WTaSi2 (P-3m1)

WTaSi2 was derived from WMoAs2 (P-3m1; itself made from MoN by substitution) by replacing Mo by Ta, then replacing As by Si.

Method
r2SCAN: meta-GGA DFT (VASP), gave the structure
PET-OMat-S: machine-learned potential, relaxed for itself

Computing times, on virtual CPUs of a shared server
Method | k-points | One run
r2SCAN (VASP) | 12×12×5 | not given
r2SCAN (GPAW) | 12×12×5 | 2.2 min on 4 CPUs
r2SCAN+rVV10 (VASP) | 12×12×5 | not given
PET-OMat-S | n/a | under 1 s on 1 CPU
One run is the wall time to compute the 4-atom cell from scratch, at fixed geometry with those k-points, plus any analysis of its bands, orbitals and charges, which differs between methods.

The density of states is a broadened average over interpolated bands, and can be 20% or more from the value at the Fermi level itself. The Fermi velocity is from interpolated bands, which at times puts it 10 to 20% too low.

Structure
Trigonal, P-3m1 (No. 164), with a = 3.115 Å, c = 7.334 Å
Si 2d (2/3, 1/3, 0.259)
Ta 1a (0, 0, 0)
W 1b (0, 0, 1/2)

Properties
Method | Formation energy (eV/atom) | Volume per atom (Å³) | Density of states at E_F (states/eV per atom) | Mean Fermi velocity (10⁵ m/s)
r2SCAN | −0.143 | 15.41 | 0.59 | 3.7
PET-OMat-S | −0.161 | 15.53 | n/a | n/a

It has no band gap in r2SCAN, and the states at the Fermi level are mainly Ta d and W d.

Stability
At 0 K, PET-OMat-S finds it unstable against strain.